Relaxed structures: Sc3AlN4

One point defect at a time was put into Sc3AlN4: Al vacancy; Sc-on-Al antisite; Sc vacancy (site 1 of 2). The perfect cell has 32 atoms. Its lattice was held, and the atoms relaxed.

A neutral Al vacancy in Sc3AlN4 (R-3m), 32-atom cell, spin-polarized, relaxed in PBEsol (VASP):
{"group": "R-3m", "cell": {"a": 6.2, "c": 30.206}, "sites": [["Al", "9d", 0, 0.5, 0.5], ["N", "6c", 0, 0, 0.1293], ["N", "6c", 0, 0, 0.3772], ["N", "18h", 0.0011, 0.5006, 0.624], ["N", "18h", 0.021, 0.5105, 0.8721], ["Sc", "3a", 0, 0, 0], ["Sc", "6c", 0, 0, 0.2489], ["Sc", "9e", 0, 0.5, 0], ["Sc", "18h", 0.006, 0.503, 0.2442]]}

A neutral Sc-on-Al antisite in Sc3AlN4 (R-3m), 32-atom cell, relaxed in PBEsol (VASP):
{"group": "R-3m", "cell": {"a": 6.2, "c": 30.206}, "sites": [["Al", "9d", 0, 0.5, 0.5], ["N", "6c", 0, 0, 0.1297], ["N", "6c", 0, 0, 0.3763], ["N", "18h", 0.0012, 0.5006, 0.624], ["N", "18h", 0.0083, 0.5042, 0.8722], ["Sc", "3a", 0, 0, 0], ["Sc", "3b", 0, 0, 0.5], ["Sc", "6c", 0, 0, 0.248], ["Sc", "9e", 0, 0.5, 0], ["Sc", "18h", 0.0017, 0.5008, 0.7522]]}

A neutral Sc vacancy (site 1 of 2) in Sc3AlN4 (R-3m), 32-atom cell, spin-polarized, relaxed in PBEsol (VASP):
{"group": "R3m", "cell": {"a": 6.2, "c": 30.206}, "sites": [["Al", "3a", 0, 0, 0.0007], ["Al", "9b", 0.0125, 0.5062, 0.9975], ["N", "3a", 0, 0, 0.124], ["N", "3a", 0, 0, 0.3706], ["N", "3a", 0, 0, 0.6294], ["N", "3a", 0, 0, 0.8771], ["N", "9b", 0.0102, 0.5051, 0.632], ["N", "9b", 0.167, 0.334, 0.7046], ["N", "9b", 0.1676, 0.3351, 0.4562], ["N", "9b", 0.1745, 0.3491, 0.2075], ["Sc", "3a", 0, 0, 0.499], ["Sc", "3a", 0, 0, 0.7464], ["Sc", "9b", 0.0007, 0.5004, 0.7469], ["Sc", "9b", 0.0008, 0.5004, 0.2532], ["Sc", "9b", 0.1689, 0.3378, 0.8353]]}
